Relaxed structures: YNbO4

In YNbO4, one Nb atom in 4 was replaced by Sn or Hf. All runs used one cell of 24 atoms, in which the atoms and the lattice relaxed.

Sn substituting for Nb in YNbO4 (C2/c), 1 in 4, spin-polarized, relaxed in r2SCAN:
24
Lattice="0.147 -5.485 3.8018 0.147 5.485 3.8018 -7.1375 0 0.04" pbc="T T T"
O -2.502 -0.35 0.763
Sn -4.424 1.133 0.975
O -6.346 -0.35 1.188
O -4.691 -2.34 2.564
O -1.128 3.186 2.554
O -4.237 0.3 2.762
Y -2.567 -1.401 2.869
Nb -6.113 -1.191 2.898
Y -6.134 4.084 2.884
O -0.936 0.371 3.045
O -0.436 -2.299 3.158
O -4.01 3.145 3.189
O -2.757 -3.105 4.448
O -6.396 2.311 4.447
O -5.955 -0.353 4.613
Y -0.708 -4.057 4.757
Nb -0.708 1.198 4.757
Y -4.277 1.384 4.777
O -2.6 -0.353 4.942
O -5.797 -3.105 5.107
O -2.158 2.311 5.107
O -0.481 0.371 6.469
Nb -2.441 -1.191 6.656
O -4.317 0.3 6.793

Sn substituting for Nb in YNbO4 (C2/c), 1 in 4, spin-polarized, relaxed in PBEsol:
24
Lattice="0.1465 -5.4426 3.7907 0.1465 5.4426 3.7907 -7.0911 0 0.0391" pbc="T T T"
O -2.488 -0.346 0.768
Sn -4.395 1.138 0.972
O -6.303 -0.346 1.177
O -4.659 -2.331 2.554
O -1.113 3.146 2.554
O -4.22 0.287 2.766
Y -2.552 -1.397 2.86
Nb -6.078 -1.175 2.892
Y -6.092 4.046 2.875
O -0.915 0.352 3.024
O -0.44 -2.297 3.142
O -3.985 3.111 3.181
O -2.728 -3.057 4.444
O -6.353 2.301 4.437
O -5.933 -0.333 4.61
Y -0.703 -4.022 4.743
Nb -0.703 1.173 4.743
Y -4.249 1.377 4.763
O -2.565 -0.333 4.916
O -5.769 -3.057 5.082
O -2.145 2.301 5.089
O -0.491 0.352 6.462
Nb -2.419 -1.175 6.634
O -4.278 0.287 6.76

Sn substituting for Nb in YNbO4 (C2/c), 1 in 4, spin-polarized, relaxed in HSE06:
24
Lattice="0.1602 -5.4897 3.8177 0.1602 5.4897 3.8177 -7.0581 0 0.0124" pbc="T T T"
O -2.51 -0.342 0.766
Sn -4.371 1.049 0.962
O -6.233 -0.342 1.158
O -1.119 3.205 2.528
O -4.645 -2.318 2.562
O -4.195 0.304 2.782
Y -2.526 -1.405 2.867
Nb -6.041 -1.156 2.9
Y -6.057 4.085 2.875
O -0.884 0.37 3.035
O -0.405 -2.285 3.202
O -3.938 3.172 3.181
O -2.744 -3.123 4.438
O -6.326 2.296 4.433
O -5.895 -0.353 4.626
Y -0.682 -4.059 4.774
Nb -0.682 1.163 4.774
Y -4.211 1.403 4.78
O -2.527 -0.353 4.934
O -5.678 -3.123 5.121
O -2.096 2.296 5.127
O -0.48 0.37 6.512
Nb -2.382 -1.156 6.659
O -4.227 0.304 6.777

Hf substituting for Nb in YNbO4 (C2/c), 1 in 4, spin-polarized, relaxed in r2SCAN:
24
Lattice="0.1537 -5.4746 3.8164 0.1537 5.4746 3.8164 -7.1062 0 0.0262" pbc="T T T"
O -2.536 -0.329 0.775
Hf -4.403 1.126 0.971
O -6.27 -0.329 1.166
O -4.67 -2.367 2.583
O -1.143 3.193 2.564
O -4.222 0.264 2.783
Y -2.539 -1.399 2.877
Nb -6.059 -1.162 2.89
Y -6.113 4.076 2.88
O -0.911 0.379 3.031
O -0.403 -2.282 3.167
O -3.982 3.108 3.175
O -2.741 -3.093 4.439
O -6.364 2.304 4.446
O -5.962 -0.344 4.628
Y -0.696 -4.026 4.774
Nb -0.696 1.173 4.774
Y -4.249 1.36 4.787
O -2.537 -0.344 4.946
O -5.757 -3.093 5.134
O -2.134 2.304 5.128
O -0.482 0.379 6.516
Nb -2.44 -1.162 6.684
O -4.276 0.264 6.791

Hf substituting for Nb in YNbO4 (C2/c), 1 in 4, spin-polarized, relaxed in PBEsol:
24
Lattice="0.1561 -5.4406 3.8098 0.1561 5.4406 3.8098 -7.0379 0 0.019" pbc="T T T"
O -2.515 -0.325 0.789
Hf -4.36 1.119 0.964
O -6.204 -0.325 1.14
O -4.626 -2.353 2.558
O -1.129 3.16 2.56
O -4.192 0.258 2.787
Y -2.515 -1.403 2.875
Nb -6.002 -1.136 2.874
Y -6.048 4.038 2.864
O -0.878 0.358 3.011
O -0.396 -2.281 3.16
O -3.937 3.088 3.181
O -2.71 -3.066 4.422
O -6.301 2.297 4.431
O -5.916 -0.326 4.626
Y -0.685 -3.993 4.765
Nb -0.685 1.142 4.765
Y -4.204 1.362 4.774
O -2.491 -0.326 4.922
O -5.697 -3.066 5.126
O -2.106 2.297 5.117
O -0.491 0.358 6.518
Nb -2.405 -1.136 6.674
O -4.215 0.258 6.761

Hf substituting for Nb in YNbO4 (C2/c), 1 in 4, spin-polarized, relaxed in HSE06:
24
Lattice="0.1625 -5.4755 3.8229 0.1625 5.4755 3.8229 -7.0608 0 0.008" pbc="T T T"
O -2.537 -0.324 0.772
Hf -4.372 1.079 0.961
O -6.208 -0.324 1.15
O -1.137 3.208 2.544
O -4.65 -2.352 2.584
O -4.198 0.26 2.792
Y -2.512 -1.394 2.864
Nb -6.019 -1.141 2.891
Y -6.07 4.081 2.88
O -0.879 0.383 3.024
O -0.384 -2.267 3.192
O -3.932 3.124 3.16
O -2.725 -3.104 4.421
O -6.323 2.289 4.43
O -5.924 -0.352 4.634
Y -0.679 -4.025 4.78
Nb -0.679 1.155 4.78
Y -4.21 1.369 4.784
O -2.495 -0.352 4.934
O -5.694 -3.104 5.147
O -2.096 2.289 5.138
O -0.48 0.383 6.535
Nb -2.4 -1.141 6.676
O -4.222 0.26 6.776
